Relaxed structures: Ti2Ir2NiCuGa2

One point defect at a time was put into Ti2Ir2NiCuGa2: Ti-on-Cu antisite; Ir-on-Cu antisite. The perfect cell has 32 atoms. Its lattice was held, and the atoms relaxed.

Ti2Ir2NiCuGa2 (P-4m2), relaxed in r2SCAN:
{"group": "P-4m2", "cell": {"a": 4.267, "c": 6.044}, "sites": [["Cu", "1c", 0.5, 0.5, 0.5], ["Ga", "2g", 0, 0.5, 0.75], ["Ir", "1b", 0.5, 0.5, 0], ["Ir", "1d", 0, 0, 0.5], ["Ni", "1a", 0, 0, 0], ["Ti", "2g", 0, 0.5, 0.2466]]}

Ti2Ir2NiCuGa2 (P-4m2), relaxed in PBEsol:
{"group": "P-4m2", "cell": {"a": 4.25, "c": 6.017}, "sites": [["Cu", "1c", 0.5, 0.5, 0.5], ["Ga", "2g", 0, 0.5, 0.75], ["Ir", "1b", 0.5, 0.5, 0], ["Ir", "1d", 0, 0, 0.5], ["Ni", "1a", 0, 0, 0], ["Ti", "2g", 0, 0.5, 0.2463]]}

Ti2Ir2NiCuGa2 (P-4m2), relaxed in r2SCAN+SOC:
{"group": "P-4m2", "cell": {"a": 4.27, "c": 6.033}, "sites": [["Cu", "1c", 0.5, 0.5, 0.5], ["Ga", "2g", 0, 0.5, 0.7499], ["Ir", "1b", 0.5, 0.5, 0], ["Ir", "1d", 0, 0, 0.5], ["Ni", "1a", 0, 0, 0], ["Ti", "2g", 0, 0.5, 0.2466]]}

A neutral Ti-on-Cu antisite in Ti2Ir2NiCuGa2 (P-4m2), 32-atom cell, relaxed in r2SCAN:
{"group": "I-4m2", "cell": {"a": 8.534, "c": 12.088}, "sites": [["Cu", "2d", 0, 0.5, 0.75], ["Cu", "4e", 0, 0, 0.2482], ["Ga", "8i", 0, 0.2453, 0.1224], ["Ga", "8i", 0, 0.2523, 0.6257], ["Ir", "2a", 0, 0, 0], ["Ir", "2b", 0, 0, 0.5], ["Ir", "4f", 0, 0.5, 0.0016], ["Ir", "8h", 0.2487, 0.2513, 0.25], ["Ni", "8g", 0.2467, 0.2467, 0], ["Ti", "2c", 0, 0.5, 0.25], ["Ti", "8i", 0, 0.2467, 0.3782], ["Ti", "8i", 0, 0.2529, 0.8758]]}

A neutral Ti-on-Cu antisite in Ti2Ir2NiCuGa2 (P-4m2), 32-atom cell, relaxed in PBEsol:
{"group": "I-4m2", "cell": {"a": 8.5, "c": 12.034}, "sites": [["Cu", "2d", 0, 0.5, 0.75], ["Cu", "4e", 0, 0, 0.2486], ["Ga", "8i", 0, 0.2455, 0.1226], ["Ga", "8i", 0, 0.2519, 0.6253], ["Ir", "2a", 0, 0, 0], ["Ir", "2b", 0, 0, 0.5], ["Ir", "4f", 0, 0.5, 0.0014], ["Ir", "8h", 0.2493, 0.2507, 0.25], ["Ni", "8g", 0.2471, 0.2471, 0], ["Ti", "2c", 0, 0.5, 0.25], ["Ti", "8i", 0, 0.2475, 0.3777], ["Ti", "8i", 0, 0.2525, 0.8762]]}

A neutral Ti-on-Cu antisite in Ti2Ir2NiCuGa2 (P-4m2), 32-atom cell, relaxed in r2SCAN+SOC:
{"group": "I-4m2", "cell": {"a": 8.54, "c": 12.067}, "sites": [["Cu", "2c", 0, 0.5, 0.25], ["Cu", "4e", 0, 0, 0.2484], ["Ga", "8i", 0, 0.2452, 0.8776], ["Ga", "8i", 0, 0.2522, 0.3742], ["Ir", "2a", 0, 0, 0], ["Ir", "2b", 0, 0, 0.5], ["Ir", "4f", 0, 0.5, 0.5015], ["Ir", "8h", 0.2485, 0.2515, 0.75], ["Ni", "8g", 0.2466, 0.2466, 0], ["Ti", "2d", 0, 0.5, 0.75], ["Ti", "8i", 0, 0.2466, 0.6217], ["Ti", "8i", 0, 0.2528, 0.1243]]}

A neutral Ir-on-Cu antisite in Ti2Ir2NiCuGa2 (P-4m2), 32-atom cell, relaxed in r2SCAN:
{"group": "I-4m2", "cell": {"a": 8.534, "c": 12.088}, "sites": [["Cu", "2d", 0, 0.5, 0.75], ["Cu", "4e", 0, 0, 0.2512], ["Ga", "8i", 0, 0.2457, 0.123], ["Ga", "8i", 0, 0.2516, 0.6256], ["Ir", "2a", 0, 0, 0], ["Ir", "2b", 0, 0, 0.5], ["Ir", "2c", 0, 0.5, 0.25], ["Ir", "4f", 0, 0.5, 0.0015], ["Ir", "8h", 0.249, 0.251, 0.25], ["Ni", "8g", 0.2489, 0.2489, 0.5], ["Ti", "8i", 0, 0.2483, 0.3778], ["Ti", "8i", 0, 0.2515, 0.876]]}

A neutral Ir-on-Cu antisite in Ti2Ir2NiCuGa2 (P-4m2), 32-atom cell, relaxed in PBEsol:
{"group": "I-4m2", "cell": {"a": 8.5, "c": 12.034}, "sites": [["Cu", "2d", 0, 0.5, 0.75], ["Cu", "4e", 0, 0, 0.2512], ["Ga", "8i", 0, 0.2454, 0.1228], ["Ga", "8i", 0, 0.2518, 0.6256], ["Ir", "2a", 0, 0, 0], ["Ir", "2b", 0, 0, 0.5], ["Ir", "2c", 0, 0.5, 0.25], ["Ir", "4f", 0, 0.5, 0.0016], ["Ir", "8h", 0.249, 0.251, 0.25], ["Ni", "8g", 0.2487, 0.2487, 0.5], ["Ti", "8i", 0, 0.2483, 0.3779], ["Ti", "8i", 0, 0.2514, 0.8761]]}

A neutral Ir-on-Cu antisite in Ti2Ir2NiCuGa2 (P-4m2), 32-atom cell, relaxed in r2SCAN+SOC:
{"group": "I-4m2", "cell": {"a": 8.54, "c": 12.067}, "sites": [["Cu", "2c", 0, 0.5, 0.25], ["Cu", "4e", 0, 0, 0.2511], ["Ga", "8i", 0, 0.2455, 0.8771], ["Ga", "8i", 0, 0.2516, 0.3743], ["Ir", "2a", 0, 0, 0], ["Ir", "2b", 0, 0, 0.5], ["Ir", "2d", 0, 0.5, 0.75], ["Ir", "4f", 0, 0.5, 0.5014], ["Ir", "8h", 0.2488, 0.2512, 0.75], ["Ni", "8g", 0.249, 0.249, 0.5], ["Ti", "8i", 0, 0.2482, 0.6221], ["Ti", "8i", 0, 0.2515, 0.1241]]}
